Relaxed structures: Sn3GeSi2N8

In Sn3GeSi2N8, one Si atom in 4 was replaced by Al or In. All runs used one cell of 28 atoms, in which the atoms and the lattice relaxed.

Sn3GeSi2N8 (C2), relaxed in PBE (VASP):
{"group": "C2", "cell": {"a": 9.864, "b": 7.2, "c": 6.854, "beta": 133.13}, "sites": [["Ge", "2a", 0, 0.1514, 0], ["N", "4c", 0.0453, 0.5109, 0.7719], ["N", "4c", 0.0457, 0.002, 0.8196], ["N", "4c", 0.2231, 0.2941, 0.2321], ["N", "4c", 0.2474, 0.1981, 0.7386], ["Si", "4c", 0.2422, 0.4989, 0.1085], ["Sn", "2b", 0, 0.3332, 0.5], ["Sn", "4c", 0.0991, 0.7537, 0.3543]]}

Al substituting for Si in Sn3GeSi2N8 (C2), 1 in 4, spin-polarized, relaxed in PBE (VASP):
28
Lattice="4.9555 0.0031 -4.8612 -0.0012 -7.1808 0.0036 -5.1781 0.0017 -5.0815" pbc="T T T"
Ge -0.21 -1.049 -9.911
N -1.111 -7.167 -8.585
N -1.333 -3.693 -8.353
Si 0.364 -3.575 -8.053
Sn 2.319 -5.978 -7.38
Si -0.719 -0.001 -6.841
N 0.984 -0.097 -6.521
N 0.765 -3.581 -6.324
N -1.484 -1.435 -6.226
N 3.6 -5.001 -6.131
N -1.298 -5.706 -6.007
N 3.791 -2.099 -5.96
Sn -3.383 -5.436 -5.767
Sn 1.709 -1.836 -5.7
Ge -0.08 -4.623 -4.974
Sn -1.935 -1.826 -4.268
Sn 3.176 -5.401 -4.165
N -4.001 -2.121 -3.997
N 1.129 -5.61 -3.949
N -3.815 -4.987 -3.827
N 1.276 -1.5 -3.77
N -0.997 -3.583 -3.651
N -1.338 -0.078 -3.429
Al 0.483 -7.163 -3.074
Sn 2.467 -2.414 -2.446
Si -0.574 -3.586 -1.911
N 1.124 -3.706 -1.563
N 0.915 -0.031 -1.228

In substituting for Si in Sn3GeSi2N8 (C2), 1 in 4, spin-polarized, relaxed in PBE (VASP):
28
Lattice="5.0642 0.0362 -4.9826 -0.0106 -7.1915 0.0433 -5.2028 0.023 -5.1186" pbc="T T T"
Ge -0.138 -1.012 -10.002
N -1.08 -7.134 -8.64
N -1.255 -3.662 -8.464
Si 0.427 -3.517 -8.16
Sn 2.299 -5.952 -7.42
Si -0.71 0.025 -6.912
N 1.003 -0.077 -6.564
N 0.819 -3.507 -6.442
N -1.491 -1.419 -6.319
N -1.242 -5.652 -6.065
Sn 1.855 -1.82 -5.82
Sn -3.302 -5.427 -5.686
Ge -0.028 -4.508 -5.081
Sn -2.006 -1.815 -4.357
Sn 3.343 -5.367 -4.288
N 1.276 -5.434 -4.132
N -4.045 -2.131 -4.007
N 1.38 -1.631 -3.884
N -3.845 -4.952 -3.791
N -0.966 -3.533 -3.703
N -1.567 -0.024 -3.561
In 0.453 -7.092 -3.057
Sn 2.527 -2.5 -2.497
Si -0.551 -3.594 -1.944
N 1.16 -3.791 -1.606
N -1.351 -5.023 -1.308
N -1.122 -2.104 -1.113
N 1.013 -0.044 -1.048
